Relaxed structures: PdAg4Cd2In

Hydrostatic pressure was applied to PdAg4Cd2In. The atoms and the lattice relaxed at each pressure.

PdAg4Cd2In (R-3m), at 1.5 GPa, relaxed in PBE (VASP):
{"group": "R-3m", "cell": {"a": 4.698, "c": 23.327}, "sites": [["Ag", "6c", 0, 0, 0.1233], ["Ag", "6c", 0, 0, 0.3747], ["Cd", "6c", 0, 0, 0.2549], ["In", "3b", 0, 0, 0.5], ["Pd", "3a", 0, 0, 0]]}

PdAg4Cd2In (R-3m), at 3 GPa, relaxed in PBE (VASP):
{"group": "R-3m", "cell": {"a": 4.675, "c": 23.19}, "sites": [["Ag", "6c", 0, 0, 0.1235], ["Ag", "6c", 0, 0, 0.3747], ["Cd", "6c", 0, 0, 0.2547], ["In", "3b", 0, 0, 0.5], ["Pd", "3a", 0, 0, 0]]}

PdAg4Cd2In (R-3m), at 4.5 GPa, relaxed in PBE (VASP):
{"group": "R-3m", "cell": {"a": 4.653, "c": 23.065}, "sites": [["Ag", "6c", 0, 0, 0.1237], ["Ag", "6c", 0, 0, 0.3748], ["Cd", "6c", 0, 0, 0.2545], ["In", "3b", 0, 0, 0.5], ["Pd", "3a", 0, 0, 0]]}

PdAg4Cd2In (R-3m), at 6 GPa, relaxed in PBE (VASP):
{"group": "R-3m", "cell": {"a": 4.633, "c": 22.952}, "sites": [["Ag", "6c", 0, 0, 0.1238], ["Ag", "6c", 0, 0, 0.3748], ["Cd", "6c", 0, 0, 0.2544], ["In", "3b", 0, 0, 0.5], ["Pd", "3a", 0, 0, 0]]}
